Relaxed structures: MgGeBi2

In MgGeBi2, every Bi atom was replaced by N or P. Each began in the structure of MgGeBi2, and the atoms and the lattice relaxed within its symmetry.

MgGeBi2 (I-42d), relaxed in SG4 (VASP):
{"group": "I-42d", "cell": {"a": 6.621, "c": 12.335}, "sites": [["Bi", "8d", 0.2311, 0.75, 0.625], ["Ge", "4b", 0, 0, 0.5], ["Mg", "4a", 0, 0, 0]]}

MgGeBi2 (I-42d), relaxed in B3PW91 (VASP):
{"group": "I-42d", "cell": {"a": 6.622, "c": 12.59}, "sites": [["Bi", "8d", 0.2323, 0.75, 0.625], ["Ge", "4b", 0, 0, 0.5], ["Mg", "4a", 0, 0, 0]]}

MgGeBi2 (I-42d), relaxed in vdW-DF (SIESTA):
{"group": "I-42d", "cell": {"a": 6.803, "c": 13.127}, "sites": [["Bi", "8d", 0.2371, 0.75, 0.625], ["Ge", "4b", 0, 0, 0.5], ["Mg", "4a", 0, 0, 0]]}

MgGeN2 (I-42d), relaxed in SG4 (VASP):
{"group": "I-42d", "cell": {"a": 4.693, "c": 8.491}, "sites": [["Ge", "4b", 0, 0, 0.5], ["Mg", "4a", 0, 0, 0], ["N", "8d", 0.2113, 0.75, 0.625]]}

MgGeN2 (I-42d), relaxed in r2SCAN+D3(BJ)-ATM (our DFT code):
{"group": "I-42d", "cell": {"a": 4.672, "c": 8.535}, "sites": [["Ge", "4b", 0, 0, 0.5], ["Mg", "4a", 0, 0, 0], ["N", "8d", 0.2117, 0.75, 0.625]]}

MgGeN2 (I-42d), relaxed in B3PW91 (VASP):
{"group": "I-42d", "cell": {"a": 4.68, "c": 8.579}, "sites": [["Ge", "4b", 0, 0, 0.5], ["Mg", "4a", 0, 0, 0], ["N", "8d", 0.2105, 0.75, 0.625]]}

MgGeN2 (I-42d), relaxed in vdW-DF (SIESTA):
{"group": "I-42d", "cell": {"a": 4.79, "c": 8.808}, "sites": [["Ge", "4b", 0, 0, 0.5], ["Mg", "4a", 0, 0, 0], ["N", "8d", 0.2168, 0.75, 0.625]]}

MgGeP2 (I-42d), relaxed in SG4 (VASP):
{"group": "I-42d", "cell": {"a": 5.767, "c": 10.45}, "sites": [["Ge", "4b", 0, 0, 0.5], ["Mg", "4a", 0, 0, 0], ["P", "8d", 0.2193, 0.75, 0.625]]}

MgGeP2 (I-42d), relaxed in vdW-DF (SIESTA):
{"group": "I-42d", "cell": {"a": 5.867, "c": 11.085}, "sites": [["Ge", "4b", 0, 0, 0.5], ["Mg", "4a", 0, 0, 0], ["P", "8d", 0.2271, 0.75, 0.625]]}
